Relaxed structures: Zr2FeAl3

In Zr2FeAl3, one Al atom in 18 was replaced by Ni or In. All runs used one cell of 36 atoms, in which the atoms and the lattice relaxed.

Ni substituting for Al in Zr2FeAl3 (P63/mmc), 1 in 18, spin-polarized, not the ground state, relaxed in PBEsol (doubtful):
{"group": "C2", "cell": {"a": 15.588, "b": 8.946, "c": 9.772, "beta": 122.13}, "sites": [["Al", "2a", 0, 0.9176, 0], ["Al", "4c", 0.0807, 0.5186, 0.4999], ["Al", "4c", 0.0823, 0.1643, 0.0001], ["Al", "4c", 0.0836, 0.9927, 0.5003], ["Al", "4c", 0.0846, 0.6652, 0.0003], ["Al", "4c", 0.1637, 0.2488, 0.4986], ["Al", "4c", 0.1681, 0.4171, 0.0043], ["Al", "4c", 0.2492, 0.6646, 0.9999], ["Al", "4c", 0.2496, 0.0025, 0.5004], ["Fe", "4c", 0.0823, 0.0804, 0.2501], ["Fe", "4c", 0.0852, 0.5753, 0.7549], ["Fe", "4c", 0.2482, 0.0846, 0.7488], ["Ni", "2b", 0, 0.7577, 0.5], ["Zr", "4c", 0.0625, 0.4179, 0.195], ["Zr", "4c", 0.0642, 0.2497, 0.6925], ["Zr", "4c", 0.0991, 0.9106, 0.7981], ["Zr", "4c", 0.1035, 0.7529, 0.3077], ["Zr", "4c", 0.2321, 0.7508, 0.6929], ["Zr", "4c", 0.2341, 0.9164, 0.1956]]}
